Crystal record: InAl2BSb4 (P-4m2)

This crystal was derived from InGa2BN4 (P-4m2; itself made from BN by substitution) by replacing N by Sb, then replacing Ga by Al.

The geometry is from r2SCAN (VASP, 520 eV cutoff) under symmetry constraints. Single-point runs followed with the hybrid HSE06 (VASP). Values from PBEsol (VASP) and the machine-learned potential PET-OMat-S follow a separate relaxation.

Computing times, on virtual CPUs of a shared Intel Xeon server
Method | k-points | One run
r2SCAN (VASP) | 9×9×3 | not given
r2SCAN (GPAW) | 9×9×3 | 3.5 min on 6 CPUs
PBEsol (VASP) | 9×9×3 | not given
MS-PBEl (VASP) | 9×9×3 | not given
revTPSS (VASP) | 9×9×3 | not given
HSE06 (VASP) | 5×5×2 | not given
PET-OMat-S | n/a | under 1 s on 1 CPU
One run is the wall time to compute the 8-atom cell from scratch, at fixed geometry with those k-points, plus any analysis of its bands, orbitals and charges, which differs between methods.

Spin-orbit coupling is left out of the properties listed below, though the crystal holds Sb.

Property | r2SCAN | HSE06 | PBEsol | PET-OMat-S
Band gap (eV) | 0.09 | 0.45 | 0.00 | n/a
Formation energy (eV/atom) | 0.048 | n/a | 0.168 | 0.133
Volume per atom (Å³) | 27.85 | n/a | 27.46 | 28.45
Bulk modulus (GPa) | n/a | n/a | n/a | 52

The r2SCAN gap is so narrow that the bands may be crossed or inverted.

At 0 K, PET-OMat-S finds no imaginary vibration in a supercell of 32 atoms. In r2SCAN it is unstable against its elements.

{"space_group": "P-4m2 (No. 115)", "abc_angstrom": [4.243, 4.243, 12.377], "angles": [90, 90, 90], "sites": [["B", "1a", 0, 0, 0], ["Sb", "2g", 0, 0.5, 0.0994], ["Sb", "2g", 0.5, 0, 0.3554], ["Al", "2f", 0.5, 0.5, 0.2288], ["In", "1d", 0, 0, 0.5]]}

Al has 4 Sb at 2.64 to 2.66 Å; In has 4 Sb at 2.78 Å; B has 4 Sb at 2.45 Å.